Computed properties of ReNbTe4 (P3m1)

ReNbTe4 was derived from WSnSe4 (P3m1; itself made from SnS2 by substitution) by replacing Se by Te, then replacing W by Re, then replacing Sn by Nb.

We optimised the atoms and lattice with plane-wave rev-vdW-DF2 in VASP, keeping the symmetry. We then ran r2SCAN+rVV10 (VASP) and LDA (GPAW) on the result.

Computing times, on virtual CPUs of a shared server
Method | k-points | One run
rev-vdW-DF2 (VASP) | 12×12×3 | not given
LDA (GPAW) | 12×12×3 | 3.8 min on 2 CPUs
r2SCAN+rVV10 (VASP) | 12×12×3 | not given
One run is the wall time to compute the 6-atom cell from scratch, at fixed geometry with those k-points, plus any analysis of its bands, orbitals and charges, which differs between methods.

A machine-learned potential finds that this structure, once disturbed, distorts and gains at least 177 meV per atom. The density of states is a broadened average over interpolated bands, and can be 20% or more from the value at the Fermi level itself. The spins were started parallel, and another order may lie lower.

The crystal is trigonal (P3m1). Its primitive cell in JSON:
{"lattice_angstrom": [[3.6549, 0.0, 0.0], [-1.8274, 3.1652, 0.0], [0.0, 0.0, 13.4561]], "species": ["Te", "Te", "Te", "Te", "Nb", "Re"], "fractional": [[0.6667, 0.3333, 0.763], [0.3333, 0.6667, 0.2511], [0.0, 0.0, 0.9972], [0.0, 0.0, 0.4886], [0.3333, 0.6667, 0.6258], [0.6667, 0.3333, 0.1243]]}

Method | Formation energy (eV/atom) | Spin moment per atom (μB) | Volume per atom (Å³) | Density of states at E_F (states/eV per atom)
rev-vdW-DF2 | −0.052 | 0.14 | 25.94 | 0.74
r2SCAN+rVV10 | n/a | 0.22 | n/a | 0.61
LDA | n/a | 0.11 | n/a | 0.84

It has no band gap in rev-vdW-DF2, and the states at the Fermi level are mainly Re d and Nb d.